Relaxed structures: Ba2Ru3O10

One point defect at a time was put into Ba2Ru3O10: O vacancy (site 2 of 4); H interstitial. The perfect cell has 30 atoms. Its lattice was held, and the atoms relaxed.

Ba2Ru3O10 (P-1), relaxed in r2SCAN:
{"group": "P-1", "cell": {"a": 5.577, "b": 6.519, "c": 6.591, "alpha": 101.73, "beta": 90.0, "gamma": 115.33}, "sites": [["Ba", "2i", 0.323, 0.646, 0.8386], ["O", "2i", 0.1274, 0.2548, 0.5359], ["O", "2i", 0.1609, 0.3218, 0.0786], ["O", "2i", 0.233, 0.9824, 0.2014], ["O", "2i", 0.2503, 0.0175, 0.7985], ["O", "2i", 0.3957, 0.7914, 0.4694], ["Ru", "1a", 0, 0, 0], ["Ru", "2i", 0.2281, 0, 0.5]]}

Ba2Ru3O10 (P-1), relaxed in PBEsol:
{"group": "P-1", "cell": {"a": 5.536, "b": 6.45, "c": 6.576, "alpha": 78.67, "beta": 90.0, "gamma": 64.59}, "sites": [["Ba", "2i", 0.3227, 0.3546, 0.8378], ["O", "2i", 0.1292, 0.7417, 0.535], ["O", "2i", 0.1633, 0.6734, 0.0767], ["O", "2i", 0.2336, 0.0167, 0.2022], ["O", "2i", 0.2504, 0.9833, 0.7979], ["O", "2i", 0.3946, 0.2108, 0.4706], ["Ru", "1a", 0, 0, 0], ["Ru", "2i", 0.2273, 0, 0.5]]}

Ba2Ru3O10 (P-1), relaxed in r2SCAN+D3(BJ):
{"group": "P-1", "cell": {"a": 5.563, "b": 6.436, "c": 6.578, "alpha": 78.29, "beta": 90.0, "gamma": 64.39}, "sites": [["Ba", "2i", 0.3224, 0.3552, 0.8393], ["O", "2i", 0.129, 0.7419, 0.5299], ["O", "2i", 0.1627, 0.6746, 0.0862], ["O", "2i", 0.2303, 0.0247, 0.1998], ["O", "2i", 0.2548, 0.9753, 0.8001], ["O", "2i", 0.3942, 0.2117, 0.4715], ["Ru", "1a", 0, 0, 0], ["Ru", "2i", 0.228, 0, 0.5]]}

A neutral O vacancy (site 2 of 4) in Ba2Ru3O10 (P-1), 30-atom cell, relaxed in r2SCAN:
29
Lattice="5.8917 -2.7885 0.0572 4.3468 2.7885 6.4646 -1.5449 -5.5771 6.4074" pbc="T T T"
O 3.73 -2.783 2.945
O 3.965 -0.007 3.077
Ru 5.16 -4.057 3.254
Ru 5.175 -1.543 3.28
O 0.44 -2.806 3.4
O 6.637 -2.804 3.517
O -1.016 -4.25 5.245
O 4.768 -4.138 5.159
O 4.751 -1.438 5.186
Ba 2.542 -5.408 5.251
O 4.879 1.5 5.346
Ba 2.504 -0.14 5.364
O 2.522 -2.829 5.93
O 8.216 0.095 5.856
Ru 9.855 0.028 6.411
Ru 4.321 -2.807 6.469
O 6.108 -2.784 7.019
Ba 6.236 -5.376 7.627
Ba 6.079 -0.17 7.56
O 4.102 -7.054 7.709
O 3.84 -1.429 7.741
O 3.955 1.482 7.698
O 3.891 -4.179 7.759
O 8.284 -2.809 9.542
O 2.122 -2.814 9.55
Ru 3.609 -4.048 9.692
Ru 3.596 -1.563 9.692
O 5.084 -2.794 9.837
O 4.791 -5.578 9.902

A neutral O vacancy (site 2 of 4) in Ba2Ru3O10 (P-1), 30-atom cell, relaxed in PBEsol:
29
Lattice="5.8258 -2.7679 0.0731 4.3155 2.7679 6.4738 -1.5103 -5.5359 6.4007" pbc="T T T"
O 3.685 -2.762 2.938
O 3.916 -0.01 3.088
Ru 5.117 -4.022 3.259
Ru 5.13 -1.53 3.284
O 0.457 -2.788 3.392
O 6.592 -2.784 3.535
Ba 2.531 -5.374 5.246
O -1.003 -4.208 5.217
O 4.721 -4.107 5.162
O 4.699 -1.44 5.186
O 4.812 1.475 5.327
Ba 2.489 -0.138 5.361
O 2.467 -2.82 5.939
O 8.127 0.111 5.911
Ru 9.786 0.031 6.45
Ru 4.279 -2.794 6.474
O 6.089 -2.763 7.018
Ba 6.039 -0.209 7.582
O 4.097 -6.994 7.736
Ba 6.206 -5.295 7.665
O 3.956 1.464 7.716
O 3.87 -4.145 7.772
O 3.808 -1.432 7.752
O 2.103 -2.788 9.569
O 8.204 -2.779 9.556
Ru 3.59 -4.017 9.706
Ru 3.579 -1.545 9.701
O 5.069 -2.772 9.844
O 4.777 -5.532 9.912

A neutral O vacancy (site 2 of 4) in Ba2Ru3O10 (P-1), 30-atom cell, relaxed in r2SCAN+D3(BJ):
29
Lattice="5.8034 -2.7814 0.0473 4.271 2.7814 6.4448 -1.5324 -5.5627 6.3975" pbc="T T T"
O 3.641 -2.777 2.967
O 3.879 -0.006 3.071
Ru 5.077 -4.046 3.244
Ru 5.092 -1.538 3.265
O 0.448 -2.797 3.389
O 6.56 -2.796 3.463
O 4.717 -4.135 5.156
O 4.703 -1.428 5.175
Ba 2.475 -5.395 5.266
O -0.97 -4.243 5.252
O 4.83 1.491 5.335
Ba 2.449 -0.134 5.357
O 8.071 0.087 5.785
O 2.466 -2.815 5.883
Ru 9.694 0.025 6.375
Ru 4.249 -2.796 6.453
O 6.018 -2.773 7.032
Ba 5.985 -0.154 7.532
Ba 6.135 -5.378 7.585
O 3.989 -7.03 7.68
O 3.791 -4.176 7.728
O 3.744 -1.417 7.718
O 3.854 1.474 7.671
O 2.053 -2.806 9.547
O 8.127 -2.804 9.531
Ru 3.54 -4.036 9.665
Ru 3.528 -1.558 9.669
O 5.016 -2.788 9.784
O 4.722 -5.564 9.862

A neutral H interstitial in Ba2Ru3O10 (P-1), 30-atom cell, relaxed in r2SCAN:
31
Lattice="5.8917 -2.7885 0.0572 4.3468 2.7885 6.4646 -1.5449 -5.5771 6.4074" pbc="T T T"
O 3.624 -2.747 2.976
O 3.917 0.045 3.041
Ru 5.09 -4.024 3.234
Ru 5.092 -1.472 3.239
O 0.414 -2.759 3.36
O 6.528 -2.755 3.52
H 2.427 -2.753 4.782
O 4.723 -4.071 5.148
O 4.807 -6.953 5.162
O 4.739 -1.442 5.154
O 4.82 1.464 5.169
Ba 2.483 -5.625 5.382
Ba 2.538 0.117 5.413
O 2.408 -2.756 5.753
O 8.488 0.04 5.972
Ru 4.368 -8.315 6.439
Ru 4.492 -2.763 6.481
O 0.244 -5.541 6.94
O 6.199 -2.755 7.043
Ba 6.207 -5.585 7.545
Ba 6.166 0.077 7.512
O 3.941 -6.977 7.744
O 3.848 -4.08 7.672
O 3.844 -1.434 7.665
O 3.933 1.482 7.735
O 2.074 -2.751 9.483
O 8.271 -2.754 9.496
Ru 3.547 -4.004 9.636
Ru 3.549 -1.495 9.632
O 4.746 -5.529 9.842
O 5.011 -2.748 9.814

A neutral H interstitial in Ba2Ru3O10 (P-1), 30-atom cell, relaxed in PBEsol:
31
Lattice="5.8258 -2.7679 0.0731 4.3155 2.7679 6.4738 -1.5103 -5.5359 6.4007" pbc="T T T"
O 3.563 -2.726 3.017
O 3.866 0.044 3.061
Ru 5.041 -3.99 3.251
Ru 5.043 -1.466 3.256
O 0.43 -2.736 3.356
O 6.486 -2.733 3.529
H 2.455 -2.733 4.772
O 4.759 -6.905 5.167
O 4.686 -4.051 5.159
O 4.703 -1.422 5.165
O 4.775 1.455 5.175
Ba 2.465 -5.597 5.376
Ba 2.522 0.128 5.415
O 2.399 -2.735 5.757
O 8.371 0.039 5.997
Ru 4.331 -8.255 6.45
Ru 4.45 -2.741 6.487
O 0.289 -5.499 6.926
O 6.169 -2.735 7.05
Ba 6.118 0.079 7.537
Ba 6.149 -5.546 7.552
O 3.828 -4.056 7.689
O 3.824 -1.415 7.682
O 3.904 1.473 7.748
O 3.912 -6.93 7.756
O 2.058 -2.731 9.48
O 8.189 -2.734 9.523
Ru 3.534 -3.974 9.64
Ru 3.535 -1.484 9.636
O 4.732 -5.489 9.841
O 5.001 -2.727 9.817

A neutral H interstitial in Ba2Ru3O10 (P-1), 30-atom cell, relaxed in r2SCAN+D3(BJ):
31
Lattice="5.8034 -2.7814 0.0473 4.271 2.7814 6.4448 -1.5324 -5.5627 6.3975" pbc="T T T"
O 3.538 -2.739 2.997
O 3.834 0.045 3.04
Ru 5.009 -4.016 3.22
Ru 5.012 -1.468 3.225
O 0.423 -2.753 3.343
O 6.453 -2.748 3.471
H 2.382 -2.746 4.735
O 4.674 -4.062 5.137
O 4.691 -1.435 5.146
O 4.757 -6.928 5.155
O 4.772 1.455 5.16
Ba 2.427 -5.605 5.374
Ba 2.481 0.111 5.402
O 2.354 -2.748 5.706
O 8.339 0.038 5.906
Ru 4.291 -8.293 6.419
Ru 4.412 -2.756 6.466
O 0.239 -5.526 6.966
O 6.105 -2.75 7.063
Ba 6.113 -5.571 7.514
Ba 6.071 0.076 7.477
O 3.744 -4.073 7.644
O 3.741 -1.426 7.637
O 3.834 -6.955 7.714
O 3.828 1.477 7.708
O 2.005 -2.744 9.492
O 8.111 -2.748 9.475
Ru 3.48 -3.994 9.614
Ru 3.481 -1.493 9.609
O 4.679 -5.514 9.806
O 4.947 -2.741 9.762
